Relaxed structures: SrLi2O2

In SrLi2O2, every O atom was replaced by S or Se. Each began in the structure of SrLi2O2, and the atoms and the lattice relaxed within its symmetry.

SrLi2S2 (I41/amd), unstable to distortion according to a learned potential, relaxed in PBEsol (Quantum ESPRESSO):
{"group": "I4_1/amd", "origin": 2, "cell": {"a": 5.924, "c": 12.504}, "sites": [["Li", "8c", 0, 0, 0], ["S", "8e", 0, 0.25, 0.141], ["Sr", "4b", 0, 0.25, 0.375]]}

SrLi2S2 (I41/amd), unstable to distortion according to a learned potential, relaxed in r2SCAN (VASP):
{"group": "I4_1/amd", "origin": 2, "cell": {"a": 6.027, "c": 12.565}, "sites": [["Li", "8c", 0, 0, 0], ["S", "8e", 0, 0.25, 0.1386], ["Sr", "4b", 0, 0.25, 0.375]]}

SrLi2Se2 (I41/amd), unstable to distortion according to a learned potential, relaxed in PBEsol (Quantum ESPRESSO):
{"group": "I4_1/amd", "origin": 2, "cell": {"a": 6.131, "c": 13.149}, "sites": [["Li", "8c", 0, 0, 0], ["Se", "8e", 0, 0.25, 0.1438], ["Sr", "4b", 0, 0.25, 0.375]]}

SrLi2Se2 (I41/amd), unstable to distortion according to a learned potential, relaxed in r2SCAN (VASP):
{"group": "I4_1/amd", "origin": 2, "cell": {"a": 6.241, "c": 13.206}, "sites": [["Li", "8c", 0, 0, 0], ["Se", "8e", 0, 0.25, 0.1412], ["Sr", "4b", 0, 0.25, 0.375]]}
